Relaxed structures: Hf2ZrTiSi8

One point defect at a time was put into Hf2ZrTiSi8: Si vacancy (next to 2 Hf, 9 Si, 1 Ti and 2 Zr); Hf vacancy; Zr-on-Hf antisite. The perfect cell has 24 atoms. Its lattice was held, and the atoms relaxed.

A neutral Si vacancy (next to 2 Hf, 9 Si, 1 Ti and 2 Zr) in Hf2ZrTiSi8 (C222), 24-atom cell, relaxed in r2SCAN (VASP):
23
Lattice="4.2653 -4.4138 4.9878 4.2653 4.4138 4.9878 -4.2653 -4.4138 4.9878" pbc="T T T"
Zr 0.03 0.028 2.488
Hf 2.163 2.216 3.746
Si 0.791 -2.243 3.772
Ti 0.033 -4.414 4.988
Si 2.91 -4.414 4.988
Si 1.356 0 4.988
Ti 4.219 0 4.988
Si -0.843 -2.293 6.198
Hf 2.163 -2.216 6.23
Si 3.51 2.179 6.229
Si 5.075 -2.032 6.269
Si -1.327 -4.415 7.422
Si 1.304 -4.452 7.465
Zr 0.03 -0.028 7.487
Si 2.939 0.001 7.541
Si 5.569 0.038 7.498
Si -0.755 -6.593 8.735
Si 0.809 -2.382 8.694
Hf 2.087 -6.648 8.771
Si 3.423 -2.121 8.765
Si 2.905 -4.414 9.976
Hf 2.087 -2.179 11.18
Si 5.057 -2.171 11.191

A neutral Si vacancy (next to 2 Hf, 9 Si, 1 Ti and 2 Zr) in Hf2ZrTiSi8 (C222), 24-atom cell, relaxed in PBEsol (VASP):
23
Lattice="4.2312 -4.4031 4.9588 4.2312 4.4031 4.9588 -4.2312 -4.4031 4.9588" pbc="T T T"
Zr 0.036 0.023 2.458
Si 0.766 -2.238 3.749
Hf 2.142 2.211 3.722
Ti 0.016 -4.403 4.959
Si 2.856 -4.403 4.959
Si 1.365 0 4.959
Ti 4.19 0 4.959
Si -0.799 -2.272 6.171
Hf 2.142 -2.211 6.196
Si 5.017 -2.038 6.228
Si 3.481 2.161 6.194
Si -1.318 -4.397 7.392
Si 1.319 -4.446 7.428
Si 5.55 0.043 7.449
Zr 0.036 -0.023 7.459
Si 2.913 -0.006 7.484
Si 0.786 -2.366 8.648
Si -0.75 -6.565 8.683
Hf 2.071 -6.649 8.728
Si 3.432 -2.132 8.706
Si 2.851 -4.403 9.918
Hf 2.071 -2.158 11.108
Si 4.997 -2.166 11.127

A neutral Hf vacancy in Hf2ZrTiSi8 (C222), 24-atom cell, relaxed in r2SCAN (VASP):
23
Lattice="4.2653 -4.4138 4.9878 4.2653 4.4138 4.9878 -4.2653 -4.4138 4.9878" pbc="T T T"
Hf -2.133 -2.207 3.724
Si 0.811 -2.268 3.766
Si 1.54 0.127 4.876
Si -2.902 -4.414 5.005
Ti -0.063 -4.379 5.037
Si 3.48 2.119 6.136
Si -0.761 -2.223 6.212
Hf 2.133 -2.207 6.23
Si 5.026 -2.19 6.212
Zr 4.197 -4.453 7.445
Zr 0.068 0.039 7.445
Si 1.212 -4.398 7.488
Si 3.054 -0.016 7.488
Si -1.391 -4.335 7.605
Si 5.656 -0.079 7.605
Si -0.811 -6.56 8.754
Si 0.846 -2.246 8.774
Si 3.419 -2.168 8.774
Si 6.99 -0.127 9.864
Ti 0.063 -4.449 10.025
Si 2.902 -4.413 9.993
Si 5.051 -2.119 11.124
Hf 2.133 -2.207 11.256

A neutral Hf vacancy in Hf2ZrTiSi8 (C222), 24-atom cell, relaxed in PBEsol (VASP):
23
Lattice="4.2312 -4.4031 4.9588 4.2312 4.4031 4.9588 -4.2312 -4.4031 4.9588" pbc="T T T"
Si 0.792 -2.262 3.743
Hf -2.116 -2.202 3.705
Si 1.514 0.126 4.854
Si -2.872 -4.407 4.973
Ti -0.061 -4.365 5.006
Si 3.468 2.112 6.107
Si -0.746 -2.217 6.181
Hf 2.116 -2.202 6.191
Si 4.977 -2.186 6.181
Si 1.225 -4.388 7.444
Zr 4.162 -4.445 7.4
Zr 0.07 0.042 7.4
Si 3.006 -0.015 7.444
Si -1.392 -4.314 7.555
Si 5.624 -0.089 7.555
Si -0.792 -6.544 8.702
Si 0.802 -2.243 8.72
Si 3.429 -2.16 8.72
Si 6.948 -0.126 9.812
Si 2.872 -4.399 9.931
Ti 0.061 -4.441 9.965
Si 4.994 -2.112 11.066
Hf 2.116 -2.202 11.192

A neutral Zr-on-Hf antisite in Hf2ZrTiSi8 (C222), 24-atom cell, relaxed in r2SCAN (VASP):
24
Lattice="4.2653 -4.4138 4.9878 4.2653 4.4138 4.9878 -4.2653 -4.4138 4.9878" pbc="T T T"
Zr 0 -0.001 2.493
Hf -2.133 -2.207 3.732
Zr 2.133 2.207 3.734
Si 0.791 -2.259 3.767
Si -2.895 -4.414 4.988
Ti 0 -4.414 4.987
Si 2.901 -4.404 4.99
Si 1.364 -0.01 4.99
Ti 4.266 0 4.987
Si -0.788 -2.261 6.201
Hf 2.133 -2.207 6.246
Si 5.053 -2.153 6.201
Si 3.479 2.152 6.219
Si -1.291 -4.42 7.477
Si 1.297 -4.414 7.481
Zr 0 0.001 7.481
Si 2.968 0 7.481
Si 5.556 0.006 7.477
Si -0.791 -6.568 8.755
Si 0.803 -2.259 8.754
Si 3.463 -2.154 8.754
Si 2.895 -4.414 9.976
Hf 2.133 -2.207 11.23
Si 5.052 -2.152 11.207

A neutral Zr-on-Hf antisite in Hf2ZrTiSi8 (C222), 24-atom cell, relaxed in PBEsol (VASP):
24
Lattice="4.2312 -4.4031 4.9588 4.2312 4.4031 4.9588 -4.2312 -4.4031 4.9588" pbc="T T T"
Zr -0.001 -0.001 2.479
Si 0.77 -2.253 3.746
Hf -2.116 -2.202 3.709
Zr 2.116 2.202 3.711
Si -2.854 -4.403 4.959
Ti 0 -4.403 4.958
Si 2.859 -4.396 4.96
Si 1.373 -0.008 4.96
Ti 4.232 -0.001 4.958
Si -0.767 -2.254 6.166
Hf 2.116 -2.202 6.21
Si 4.998 -2.149 6.166
Si 3.465 2.148 6.179
Si -1.296 -4.408 7.435
Si 1.301 -4.404 7.437
Zr 0.001 0.001 7.438
Si 2.93 0 7.437
Si 5.528 0.005 7.435
Si -0.77 -6.553 8.705
Si 0.778 -2.253 8.704
Si 3.454 -2.15 8.704
Si 2.854 -4.403 9.918
Si 4.997 -2.148 11.138
Hf 2.116 -2.202 11.166
